TmMn6InSn5 (P-6m2)

The starting structure is Materials Project mp-1216923.

VASP relaxed the atoms and the lattice in PBE, with PBE PAW potentials (Mn_pv, In_d, Sn_d, Tm_3), a 520 eV cutoff, Gaussian smearing of 0.1 eV and 6×6×3 k-points along the computed cell's own vectors. The spins are collinear and spin–orbit coupling is left out, so no moment has an orbital part. An atom's moment is the part within a sphere round it, so the atoms' moments needn't add up to the cell's. In a test, such moments on V to Ni lay typically 0.2 to 0.4 μB from measured ordered moments. In a test, a search of spin orders like the one below ended with antiparallel spins for three in four known antiferromagnets, and with parallel ones for seven in eight ferromagnets.

Computing times, on virtual CPUs of a shared server
Method | k-points | Work | Runs | Total CPU time
PBE (VASP) | 6×6×3 | 1 cell of 13 atoms, relaxed | 5 | 4 h
A total includes any relaxation, mostly from another method's geometry, and further runs for band edges, spin states, other properties or references, whose cells and meshes can differ.

The 4f electrons of Tm are frozen in the core, as in Tm³⁺, so no computed moment includes theirs. By Hund's rules the free ion has 7 μB, from spin and orbit together, and a crystal's field can lower that. The PBE formation energy is against the pure elements, each relaxed by the same method, and has no fitted corrections. In a test on known compounds, such values lay typically 0.05 eV per atom from measured enthalpies, and over 0.18 in one case of ten. It doesn't show whether the crystal is stable against other compounds.

Net spin moment of the 13-atom cell, without the 4f electrons of Tm: PBE gives 13.72 μB
Formation energy: PBE gives −0.093 eV/atom
Volume: PBE gives 17.84 Å³ per atom

In PBE the state given has antiparallel spins that don't cancel, and no gap or one of under 0.1 eV. Its spins started with sizes of 4 μB on Mn. The crystal was first relaxed from a start with parallel spins, and two other patterns of signs were then tried at that geometry. The first state is the one given. The nearest other had antiparallel spins that cancel, and lay 29 meV per atom of Mn above it. An order that wasn't tried may lie lower. The relaxation kept the symmetry of the atoms and their starting spins. Any distortions of under 0.02 Å were then averaged out.

The crystal is hexagonal (P-6m2). Its 13-atom cell in POSCAR format:
TmMn6InSn5
1.0
5.4363 0 0
-2.7182 4.708 0
0 0 9.0609
Mn In Sn Tm
6 1 5 1
Direct
0.0015 0.5007 0.7545
0.4993 0.5007 0.7545
0.4993 0.9985 0.7545
0.0015 0.5007 0.2455
0.4993 0.5007 0.2455
0.4993 0.9985 0.2455
0.6667 0.3333 0.5
0.3333 0.6667 0
0.6667 0.3333 0
0 0 0.6685
0 0 0.3315
0.3333 0.6667 0.5
0 0 0

Spin moments in μB, without the 4f electrons of Tm, in the same order of atoms:
PBE: 2.46 2.46 2.46 2.46 2.46 2.46 −0.11 −0.14 −0.14 −0.12 −0.12 −0.15 −0.38